Relaxed structures: Ta5As2P3

In Ta5As2P3, one As atom in 6 was replaced by Al, Si or Ge. All runs used one cell of 30 atoms, in which the atoms and the lattice relaxed.

Ta5As2P3 (P-6m2), relaxed in HSE06:
{"group": "P-6m2", "cell": {"a": 3.335, "c": 16.851}, "sites": [["As", "2g", 0, 0, 0.2988], ["P", "1b", 0, 0, 0.5], ["P", "2g", 0, 0, 0.0977], ["Ta", "1e", "2/3", "1/3", 0], ["Ta", "2i", "2/3", "1/3", 0.1943], ["Ta", "2i", "2/3", "1/3", 0.4033]]}

Ta5As2P3 (P-6m2), relaxed in HSE12:
{"group": "P-6m2", "cell": {"a": 3.332, "c": 16.826}, "sites": [["As", "2g", 0, 0, 0.2988], ["P", "1b", 0, 0, 0.5], ["P", "2g", 0, 0, 0.0978], ["Ta", "1e", "2/3", "1/3", 0], ["Ta", "2i", "2/3", "1/3", 0.1943], ["Ta", "2i", "2/3", "1/3", 0.4032]]}

Al substituting for As in Ta5As2P3 (P-6m2), 1 in 6, relaxed in r2SCAN:
{"group": "P31m", "cell": {"a": 5.751, "c": 17.164}, "sites": [["Al", "1a", 0, 0, 0.2989], ["As", "1a", 0, 0, 0.7024], ["As", "2b", "1/3", "2/3", 0.2988], ["As", "2b", "1/3", "2/3", 0.7019], ["P", "1a", 0, 0, 0.0967], ["P", "1a", 0, 0, 0.501], ["P", "1a", 0, 0, 0.9011], ["P", "2b", "1/3", "2/3", 0.0947], ["P", "2b", "1/3", "2/3", 0.5031], ["P", "2b", "1/3", "2/3", 0.9015], ["Ta", "3c", 0, 0.3322, 0.5986], ["Ta", "3c", 0, 0.3323, 0.998], ["Ta", "3c", 0, 0.3336, 0.8058], ["Ta", "3c", 0, 0.3371, 0.1899], ["Ta", "3c", 0, 0.3373, 0.4077]]}

Al substituting for As in Ta5As2P3 (P-6m2), 1 in 6, relaxed in PBEsol:
{"group": "P31m", "cell": {"a": 5.683, "c": 17.216}, "sites": [["Al", "1a", 0, 0, 0.2988], ["As", "1a", 0, 0, 0.7025], ["As", "2b", "1/3", "2/3", 0.2988], ["As", "2b", "1/3", "2/3", 0.702], ["P", "1a", 0, 0, 0.0964], ["P", "1a", 0, 0, 0.5012], ["P", "1a", 0, 0, 0.9011], ["P", "2b", "1/3", "2/3", 0.0943], ["P", "2b", "1/3", "2/3", 0.5033], ["P", "2b", "1/3", "2/3", 0.9015], ["Ta", "3c", 0, 0.3322, 0.5988], ["Ta", "3c", 0, 0.3323, 0.9978], ["Ta", "3c", 0, 0.3337, 0.8059], ["Ta", "3c", 0, 0.3377, 0.1894], ["Ta", "3c", 0, 0.3379, 0.4081]]}

Al substituting for As in Ta5As2P3 (P-6m2), 1 in 6, relaxed in HSE06:
{"group": "P31m", "cell": {"a": 5.722, "c": 17.167}, "sites": [["Al", "1a", 0, 0, 0.2989], ["As", "1a", 0, 0, 0.7025], ["As", "2b", "1/3", "2/3", 0.2988], ["As", "2b", "1/3", "2/3", 0.702], ["P", "1a", 0, 0, 0.0966], ["P", "1a", 0, 0, 0.5011], ["P", "1a", 0, 0, 0.901], ["P", "2b", "1/3", "2/3", 0.0945], ["P", "2b", "1/3", "2/3", 0.5032], ["P", "2b", "1/3", "2/3", 0.9014], ["Ta", "3c", 0, 0.3323, 0.5989], ["Ta", "3c", 0, 0.3324, 0.9978], ["Ta", "3c", 0, 0.3336, 0.8057], ["Ta", "3c", 0, 0.3373, 0.1898], ["Ta", "3c", 0, 0.3375, 0.4078]]}

Si substituting for As in Ta5As2P3 (P-6m2), 1 in 6, relaxed in r2SCAN:
{"group": "P31m", "cell": {"a": 5.792, "c": 16.895}, "sites": [["As", "1a", 0, 0, 0.7013], ["As", "2b", "1/3", "2/3", 0.2988], ["As", "2b", "1/3", "2/3", 0.7011], ["P", "1a", 0, 0, 0.0978], ["P", "1a", 0, 0, 0.4999], ["P", "1a", 0, 0, 0.9022], ["P", "2b", "1/3", "2/3", 0.0979], ["P", "2b", "1/3", "2/3", 0.4999], ["P", "2b", "1/3", "2/3", 0.9023], ["Si", "1a", 0, 0, 0.2989], ["Ta", "3c", 0, 0.3307, 0.1951], ["Ta", "3c", 0, 0.3308, 0.4025], ["Ta", "3c", 0, 0.3329, 0.5964], ["Ta", "3c", 0, 0.333, 0.0002], ["Ta", "3c", 0, 0.3334, 0.8058]]}

Si substituting for As in Ta5As2P3 (P-6m2), 1 in 6, relaxed in PBEsol:
{"group": "P31m", "cell": {"a": 5.729, "c": 16.918}, "sites": [["As", "1a", 0, 0, 0.7013], ["As", "2b", "1/3", "2/3", 0.2988], ["As", "2b", "1/3", "2/3", 0.7012], ["P", "1a", 0, 0, 0.0977], ["P", "1a", 0, 0, 0.4998], ["P", "1a", 0, 0, 0.9023], ["P", "2b", "1/3", "2/3", 0.0978], ["P", "2b", "1/3", "2/3", 0.4999], ["P", "2b", "1/3", "2/3", 0.9025], ["Si", "1a", 0, 0, 0.2988], ["Ta", "3c", 0, 0.3313, 0.1948], ["Ta", "3c", 0, 0.3314, 0.4028], ["Ta", "3c", 0, 0.3329, 0.5964], ["Ta", "3c", 0, 0.333, 0.0001], ["Ta", "3c", 0, 0.3334, 0.8059]]}

Si substituting for As in Ta5As2P3 (P-6m2), 1 in 6, relaxed in HSE06:
{"group": "P31m", "cell": {"a": 5.764, "c": 16.892}, "sites": [["As", "1a", 0, 0, 0.7013], ["As", "2b", "1/3", "2/3", 0.2988], ["As", "2b", "1/3", "2/3", 0.7012], ["P", "1a", 0, 0, 0.0978], ["P", "1a", 0, 0, 0.4999], ["P", "1a", 0, 0, 0.9022], ["P", "2b", "1/3", "2/3", 0.0978], ["P", "2b", "1/3", "2/3", 0.5], ["P", "2b", "1/3", "2/3", 0.9023], ["Si", "1a", 0, 0, 0.2989], ["Ta", "3c", 0, 0.3311, 0.1951], ["Ta", "3c", 0, 0.3312, 0.4025], ["Ta", "3c", 0, 0.333, 0.5965], ["Ta", "3c", 0, 0.333, 0.0002], ["Ta", "3c", 0, 0.3334, 0.8057]]}

Ge substituting for As in Ta5As2P3 (P-6m2), 1 in 6, relaxed in r2SCAN:
{"group": "P31m", "cell": {"a": 5.797, "c": 16.914}, "sites": [["As", "1a", 0, 0, 0.7014], ["As", "2b", "1/3", "2/3", 0.2988], ["As", "2b", "1/3", "2/3", 0.7013], ["Ge", "1a", 0, 0, 0.2988], ["P", "1a", 0, 0, 0.0977], ["P", "1a", 0, 0, 0.5], ["P", "1a", 0, 0, 0.902], ["P", "2b", "1/3", "2/3", 0.0972], ["P", "2b", "1/3", "2/3", 0.5006], ["P", "2b", "1/3", "2/3", 0.9021], ["Ta", "3c", 0, 0.3329, 0.5968], ["Ta", "3c", 0, 0.3329, 0.9999], ["Ta", "3c", 0, 0.3333, 0.194], ["Ta", "3c", 0, 0.3334, 0.8058], ["Ta", "3c", 0, 0.3334, 0.4035]]}

Ge substituting for As in Ta5As2P3 (P-6m2), 1 in 6, relaxed in PBEsol:
{"group": "P31m", "cell": {"a": 5.734, "c": 16.939}, "sites": [["As", "1a", 0, 0, 0.7015], ["As", "2b", "1/3", "2/3", 0.2988], ["As", "2b", "1/3", "2/3", 0.7013], ["Ge", "1a", 0, 0, 0.2988], ["P", "1a", 0, 0, 0.0976], ["P", "1a", 0, 0, 0.5], ["P", "1a", 0, 0, 0.9021], ["P", "2b", "1/3", "2/3", 0.0971], ["P", "2b", "1/3", "2/3", 0.5005], ["P", "2b", "1/3", "2/3", 0.9023], ["Ta", "3c", 0, 0.3329, 0.5968], ["Ta", "3c", 0, 0.3329, 0.9998], ["Ta", "3c", 0, 0.3334, 0.8059], ["Ta", "3c", 0, 0.3337, 0.1938], ["Ta", "3c", 0, 0.3337, 0.4038]]}

Ge substituting for As in Ta5As2P3 (P-6m2), 1 in 6, relaxed in HSE06:
{"group": "P31m", "cell": {"a": 5.769, "c": 16.913}, "sites": [["As", "1a", 0, 0, 0.7015], ["As", "2b", "1/3", "2/3", 0.2988], ["As", "2b", "1/3", "2/3", 0.7013], ["Ge", "1a", 0, 0, 0.2989], ["P", "1a", 0, 0, 0.0976], ["P", "1a", 0, 0, 0.5001], ["P", "1a", 0, 0, 0.902], ["P", "2b", "1/3", "2/3", 0.0971], ["P", "2b", "1/3", "2/3", 0.5006], ["P", "2b", "1/3", "2/3", 0.9021], ["Ta", "3c", 0, 0.3328, 0.5969], ["Ta", "3c", 0, 0.3329, 0.9998], ["Ta", "3c", 0, 0.3334, 0.8057], ["Ta", "3c", 0, 0.3336, 0.1941], ["Ta", "3c", 0, 0.3337, 0.4035]]}

Ge substituting for As in Ta5As2P3 (P-6m2), 1 in 6, relaxed in HSE12:
{"group": "P31m", "cell": {"a": 5.764, "c": 16.888}, "sites": [["As", "1a", 0, 0, 0.7015], ["As", "2b", "1/3", "2/3", 0.2989], ["As", "2b", "1/3", "2/3", 0.7013], ["Ge", "1a", 0, 0, 0.2989], ["P", "1a", 0, 0, 0.0976], ["P", "1a", 0, 0, 0.5001], ["P", "1a", 0, 0, 0.902], ["P", "2b", "1/3", "2/3", 0.0971], ["P", "2b", "1/3", "2/3", 0.5007], ["P", "2b", "1/3", "2/3", 0.9021], ["Ta", "3c", 0, 0.3328, 0.5969], ["Ta", "3c", 0, 0.3329, 0.9999], ["Ta", "3c", 0, 0.3334, 0.8056], ["Ta", "3c", 0, 0.3336, 0.1942], ["Ta", "3c", 0, 0.3337, 0.4034]]}
